Relaxed structures: ZrTiO4

Hydrostatic pressure was applied to ZrTiO4. The atoms and the lattice relaxed at each pressure.

ZrTiO4 (P-4m2), at 2 GPa, relaxed in PBE (VASP):
{"group": "P-4m2", "cell": {"a": 3.507, "c": 5.231}, "sites": [["O", "2g", 0, 0.5, 0.1916], ["O", "2g", 0, 0.5, 0.6684], ["Ti", "1c", 0.5, 0.5, 0.5], ["Zr", "1a", 0, 0, 0]]}

ZrTiO4 (P-4m2), at 4 GPa, relaxed in PBE (VASP):
{"group": "P-4m2", "cell": {"a": 3.497, "c": 5.195}, "sites": [["O", "2g", 0, 0.5, 0.1941], ["O", "2g", 0, 0.5, 0.6709], ["Ti", "1c", 0.5, 0.5, 0.5], ["Zr", "1a", 0, 0, 0]]}

ZrTiO4 (P-4m2), at 6 GPa, relaxed in PBE (VASP):
{"group": "P-4m2", "cell": {"a": 3.489, "c": 5.162}, "sites": [["O", "2g", 0, 0.5, 0.1963], ["O", "2g", 0, 0.5, 0.673], ["Ti", "1c", 0.5, 0.5, 0.5], ["Zr", "1a", 0, 0, 0]]}
